Relaxed structures: HfTi3Pd2

One point defect at a time was put into HfTi3Pd2: Hf-on-Ti antisite (site 1 of 3); Pd vacancy (8-fold site). The perfect cell has 24 atoms. Its lattice was held, and the atoms relaxed.

A neutral Hf-on-Ti antisite (site 1 of 3) in HfTi3Pd2 (P4mm), 24-atom cell, relaxed in r2SCAN:
{"group": "I4mm", "cell": {"a": 6.282, "c": 20.404}, "sites": [["Hf", "2a", 0, 0, 0.1643], ["Hf", "2a", 0, 0, 0.4986], ["Hf", "2a", 0, 0, 0.9995], ["Hf", "4b", 0, 0.5, 0.4999], ["Pd", "2a", 0, 0, 0.3287], ["Pd", "2a", 0, 0, 0.8297], ["Pd", "4b", 0, 0.5, 0.3296], ["Pd", "8c", 0.2424, 0.2424, 0.5885], ["Ti", "2a", 0, 0, 0.669], ["Ti", "4b", 0, 0.5, 0.1683], ["Ti", "8c", 0.2482, 0.2482, 0.7518], ["Ti", "8c", 0.2498, 0.2498, 0.9074]]}

A neutral Hf-on-Ti antisite (site 1 of 3) in HfTi3Pd2 (P4mm), 24-atom cell, relaxed in PBEsol:
{"group": "I4mm", "cell": {"a": 6.256, "c": 20.087}, "sites": [["Hf", "2a", 0, 0, 0.1643], ["Hf", "2a", 0, 0, 0.4984], ["Hf", "2a", 0, 0, 0.9998], ["Hf", "4b", 0, 0.5, 0.4999], ["Pd", "2a", 0, 0, 0.3288], ["Pd", "2a", 0, 0, 0.8297], ["Pd", "4b", 0, 0.5, 0.3296], ["Pd", "8c", 0.2415, 0.2415, 0.5886], ["Ti", "2a", 0, 0, 0.6692], ["Ti", "4b", 0, 0.5, 0.1682], ["Ti", "8c", 0.2482, 0.2482, 0.7518], ["Ti", "8c", 0.2496, 0.2496, 0.9074]]}

A neutral Hf-on-Ti antisite (site 1 of 3) in HfTi3Pd2 (P4mm), 24-atom cell, relaxed in r2SCAN+rVV10:
{"group": "I4mm", "cell": {"a": 6.268, "c": 20.286}, "sites": [["Hf", "2a", 0, 0, 0.1643], ["Hf", "2a", 0, 0, 0.4987], ["Hf", "2a", 0, 0, 0.9997], ["Hf", "4b", 0, 0.5, 0.5], ["Pd", "2a", 0, 0, 0.3288], ["Pd", "2a", 0, 0, 0.8298], ["Pd", "4b", 0, 0.5, 0.3297], ["Pd", "8c", 0.2424, 0.2424, 0.5883], ["Ti", "2a", 0, 0, 0.6689], ["Ti", "4b", 0, 0.5, 0.1682], ["Ti", "8c", 0.2482, 0.2482, 0.7518], ["Ti", "8c", 0.2498, 0.2498, 0.9076]]}

A neutral Pd vacancy (8-fold site) in HfTi3Pd2 (P4mm), 24-atom cell, relaxed in r2SCAN:
{"group": "I4mm", "cell": {"a": 6.282, "c": 20.404}, "sites": [["Hf", "2a", 0, 0, 0.5027], ["Hf", "2a", 0, 0, 0.9964], ["Hf", "4b", 0, 0.5, 0.4994], ["Pd", "2a", 0, 0, 0.8286], ["Pd", "4b", 0, 0.5, 0.3286], ["Pd", "8c", 0.2482, 0.2482, 0.5905], ["Ti", "2a", 0, 0, 0.1636], ["Ti", "2a", 0, 0, 0.6715], ["Ti", "4b", 0, 0.5, 0.1687], ["Ti", "8c", 0.2418, 0.2418, 0.2522], ["Ti", "8c", 0.2433, 0.2433, 0.4054]]}

A neutral Pd vacancy (8-fold site) in HfTi3Pd2 (P4mm), 24-atom cell, relaxed in PBEsol:
{"group": "I4mm", "cell": {"a": 6.256, "c": 20.087}, "sites": [["Hf", "2a", 0, 0, 0.503], ["Hf", "2a", 0, 0, 0.9962], ["Hf", "4b", 0, 0.5, 0.4993], ["Pd", "2a", 0, 0, 0.8285], ["Pd", "4b", 0, 0.5, 0.3286], ["Pd", "8c", 0.2481, 0.2481, 0.5907], ["Ti", "2a", 0, 0, 0.1631], ["Ti", "2a", 0, 0, 0.6718], ["Ti", "4b", 0, 0.5, 0.1688], ["Ti", "8c", 0.2411, 0.2411, 0.2522], ["Ti", "8c", 0.2426, 0.2426, 0.4052]]}

A neutral Pd vacancy (8-fold site) in HfTi3Pd2 (P4mm), 24-atom cell, relaxed in r2SCAN+rVV10:
{"group": "I4mm", "cell": {"a": 6.268, "c": 20.286}, "sites": [["Hf", "2a", 0, 0, 0.503], ["Hf", "2a", 0, 0, 0.9964], ["Hf", "4b", 0, 0.5, 0.4993], ["Pd", "2a", 0, 0, 0.8286], ["Pd", "4b", 0, 0.5, 0.3287], ["Pd", "8c", 0.2483, 0.2483, 0.5903], ["Ti", "2a", 0, 0, 0.1635], ["Ti", "2a", 0, 0, 0.6715], ["Ti", "4b", 0, 0.5, 0.1687], ["Ti", "8c", 0.2416, 0.2416, 0.2522], ["Ti", "8c", 0.2432, 0.2432, 0.4055]]}
